Relaxed structures: AgAuSn8

In AgAuSn8, every Au atom was replaced by Ni, Cu or In. Each began in the structure of AgAuSn8, and the atoms and the lattice relaxed within its symmetry.

AgAuSn8 (C222), relaxed in MS-B86bl (VASP):
{"group": "C222", "cell": {"a": 6.548, "b": 11.737, "c": 6.599}, "sites": [["Ag", "2a", 0, 0, 0], ["Au", "2c", 0, 0.5, 0.5], ["Sn", "8l", 0.1622, 0.371, 0.1678], ["Sn", "8l", 0.1643, 0.1294, 0.6667]]}

AgAuSn8 (C222), relaxed in HISS (our DFT code):
{"group": "C222", "cell": {"a": 6.58, "b": 11.637, "c": 6.59}, "sites": [["Ag", "2a", 0, 0, 0], ["Au", "2c", 0, 0.5, 0.5], ["Sn", "8l", 0.1597, 0.3699, 0.1659], ["Sn", "8l", 0.1626, 0.1302, 0.6636]]}

NiAgSn8 (C222), relaxed in HISS (our DFT code):
{"group": "C222", "cell": {"a": 6.451, "b": 11.419, "c": 6.465}, "sites": [["Ag", "2a", 0, 0, 0], ["Ni", "2c", 0, 0.5, 0.5], ["Sn", "8l", 0.1525, 0.3728, 0.1838], ["Sn", "8l", 0.1812, 0.1237, 0.6559]]}

NiAgSn8 (C222), relaxed in HSE06 (our DFT code):
{"group": "C222", "cell": {"a": 6.467, "b": 11.489, "c": 6.485}, "sites": [["Ag", "2a", 0, 0, 0], ["Ni", "2c", 0, 0.5, 0.5], ["Sn", "8l", 0.1528, 0.3724, 0.1845], ["Sn", "8l", 0.1807, 0.1239, 0.6573]]}

CuAgSn8 (C222), relaxed in PBEsol (our DFT code):
{"group": "C222", "cell": {"a": 6.448, "b": 11.592, "c": 6.463}, "sites": [["Ag", "2a", 0, 0, 0], ["Cu", "2c", 0, 0.5, 0.5], ["Sn", "8l", 0.1573, 0.3708, 0.1792], ["Sn", "8l", 0.174, 0.1267, 0.6619]]}

CuAgSn8 (C222), relaxed in HISS (our DFT code):
{"group": "C222", "cell": {"a": 6.537, "b": 11.546, "c": 6.5}, "sites": [["Ag", "2a", 0, 0, 0], ["Cu", "2c", 0, 0.5, 0.5], ["Sn", "8l", 0.1559, 0.3709, 0.1764], ["Sn", "8l", 0.1732, 0.1268, 0.6585]]}

CuAgSn8 (C222), relaxed in HSE06 (our DFT code):
{"group": "C222", "cell": {"a": 6.539, "b": 11.617, "c": 6.527}, "sites": [["Ag", "2a", 0, 0, 0], ["Cu", "2c", 0, 0.5, 0.5], ["Sn", "8l", 0.156, 0.3708, 0.1776], ["Sn", "8l", 0.1729, 0.1268, 0.66]]}

InAgSn8 (C222), unstable to distortion according to a learned potential, relaxed in MS-B86bl (VASP):
{"group": "C222", "cell": {"a": 6.609, "b": 12.178, "c": 6.629}, "sites": [["Ag", "2a", 0, 0, 0], ["In", "2c", 0, 0.5, 0.5], ["Sn", "8l", 0.1457, 0.1394, 0.68], ["Sn", "8l", 0.1703, 0.3661, 0.1539]]}

InAgSn8 (C222), unstable to distortion according to a learned potential, relaxed in r2SCAN (our DFT code):
{"group": "C222", "cell": {"a": 6.559, "b": 12.433, "c": 6.615}, "sites": [["Ag", "2a", 0, 0, 0], ["In", "2c", 0, 0.5, 0.5], ["Sn", "8l", 0.1459, 0.1424, 0.6804], ["Sn", "8l", 0.1733, 0.3631, 0.1543]]}

InAgSn8 (C222), unstable to distortion according to a learned potential, relaxed in HISS (our DFT code):
{"group": "C222", "cell": {"a": 6.576, "b": 12.267, "c": 6.587}, "sites": [["Ag", "2a", 0, 0, 0], ["In", "2c", 0, 0.5, 0.5], ["Sn", "8l", 0.1457, 0.142, 0.6781], ["Sn", "8l", 0.1703, 0.3633, 0.1551]]}

InAgSn8 (C222), unstable to distortion according to a learned potential, relaxed in HSE06 (our DFT code):
{"group": "C222", "cell": {"a": 6.615, "b": 12.26, "c": 6.619}, "sites": [["Ag", "2a", 0, 0, 0], ["In", "2c", 0, 0.5, 0.5], ["Sn", "8l", 0.1454, 0.1413, 0.6785], ["Sn", "8l", 0.1702, 0.3641, 0.1552]]}

InAgSn8 (C222), held on the lattice of AgAuSn8, relaxed in PBEsol (our DFT code):
{"group": "C222", "cell": {"a": 6.508, "b": 11.678, "c": 6.561}, "sites": [["Ag", "2a", 0, 0, 0], ["In", "2c", 0, 0.5, 0.5], ["Sn", "8l", 0.1421, 0.1394, 0.6767], ["Sn", "8l", 0.166, 0.3663, 0.1555]]}

InAgSn8 (C222), held on the lattice of AgAuSn8, relaxed in r2SCAN (our DFT code):
{"group": "C222", "cell": {"a": 6.479, "b": 12.153, "c": 6.511}, "sites": [["Ag", "2a", 0, 0, 0], ["In", "2c", 0, 0.5, 0.5], ["Sn", "8l", 0.1457, 0.1419, 0.6785], ["Sn", "8l", 0.1709, 0.3633, 0.1552]]}

InAgSn8 (C222), held on the lattice of AgAuSn8, relaxed in HISS (our DFT code):
{"group": "C222", "cell": {"a": 6.58, "b": 11.637, "c": 6.589}, "sites": [["Ag", "2a", 0, 0, 0], ["In", "2c", 0, 0.5, 0.5], ["Sn", "8l", 0.141, 0.1405, 0.6747], ["Sn", "8l", 0.1645, 0.3656, 0.1554]]}

InAgSn8 (C222), held on the lattice of AgAuSn8, relaxed in HSE06 (our DFT code):
{"group": "C222", "cell": {"a": 6.585, "b": 11.706, "c": 6.616}, "sites": [["Ag", "2a", 0, 0, 0], ["In", "2c", 0, 0.5, 0.5], ["Sn", "8l", 0.1412, 0.1402, 0.6757], ["Sn", "8l", 0.1651, 0.3659, 0.1556]]}
